Relaxed structures: MgCdZn2O4

Biaxial strain was applied to MgCdZn2O4 in the (11-20) plane. Positive strain is tensile. Indices refer to the conventional cell of the ordered crystal (R3m). The atoms and the rest of the lattice relaxed, so that the only stress is the imposed one.

MgCdZn2O4 (R3m), relaxed in PBEsol (Quantum ESPRESSO):
{"group": "R3m", "cell": {"a": 3.287, "c": 32.866}, "sites": [["Cd", "3a", 0, 0, 0.0022], ["Mg", "3a", 0, 0, 0.2452], ["O", "3a", 0, 0, 0.0689], ["O", "3a", 0, 0, 0.3046], ["O", "3a", 0, 0, 0.5599], ["O", "3a", 0, 0, 0.8143], ["Zn", "3a", 0, 0, 0.5004], ["Zn", "3a", 0, 0, 0.7546]]}

MgCdZn2O4 (R3m), +0.75% biaxial strain in the (11-20) plane, relaxed in PBEsol (Quantum ESPRESSO):
{"group": "Cm", "cell": {"a": 5.736, "b": 3.261, "c": 11.202, "beta": 99.83}, "sites": [["Cd", "2a", 0.0061, 0, 0.0068], ["Mg", "2a", 0.2473, 0, 0.7361], ["O", "2a", 0.0599, 0.5, 0.6795], ["O", "2a", 0.0652, 0, 0.206], ["O", "2a", 0.3052, 0, 0.9135], ["O", "2a", 0.3122, 0.5, 0.4423], ["Zn", "2a", 0.0007, 0.5, 0.5017], ["Zn", "2a", 0.2534, 0.5, 0.2641]]}

MgCdZn2O4 (R3m), +1.5% biaxial strain in the (11-20) plane, relaxed in PBEsol (Quantum ESPRESSO):
{"group": "Cm", "cell": {"a": 5.779, "b": 3.238, "c": 11.286, "beta": 99.83}, "sites": [["Cd", "2a", 0.0089, 0, 0.007], ["Mg", "2a", 0.2491, 0, 0.7365], ["O", "2a", 0.0597, 0.5, 0.6791], ["O", "2a", 0.0625, 0, 0.2055], ["O", "2a", 0.3052, 0, 0.9134], ["O", "2a", 0.3106, 0.5, 0.4419], ["Zn", "2a", 0.0012, 0.5, 0.5021], ["Zn", "2a", 0.2529, 0.5, 0.2644]]}

MgCdZn2O4 (R3m), +2.25% biaxial strain in the (11-20) plane, relaxed in PBEsol (Quantum ESPRESSO):
{"group": "Cm", "cell": {"a": 5.821, "b": 3.214, "c": 11.369, "beta": 99.83}, "sites": [["Cd", "2a", 0.0119, 0, 0.0073], ["Mg", "2a", 0.2507, 0, 0.7369], ["O", "2a", 0.0594, 0.5, 0.6787], ["O", "2a", 0.0598, 0, 0.2051], ["O", "2a", 0.3055, 0, 0.9133], ["O", "2a", 0.309, 0.5, 0.4416], ["Zn", "2a", 0.0015, 0.5, 0.5024], ["Zn", "2a", 0.2522, 0.5, 0.2649]]}

MgCdZn2O4 (R3m), +2.25% biaxial strain in the (11-20) plane, other dimensions held, relaxed in PBEsol (Quantum ESPRESSO):
{"group": "Cm", "cell": {"a": 5.821, "b": 3.287, "c": 11.369, "beta": 99.83}, "sites": [["Cd", "2a", 0.0065, 0, 0.0063], ["Mg", "2a", 0.2479, 0, 0.7366], ["O", "2a", 0.0597, 0.5, 0.6791], ["O", "2a", 0.0647, 0, 0.2056], ["O", "2a", 0.305, 0, 0.9142], ["O", "2a", 0.3118, 0.5, 0.4421], ["Zn", "2a", 0.0009, 0.5, 0.5019], ["Zn", "2a", 0.2536, 0.5, 0.2643]]}
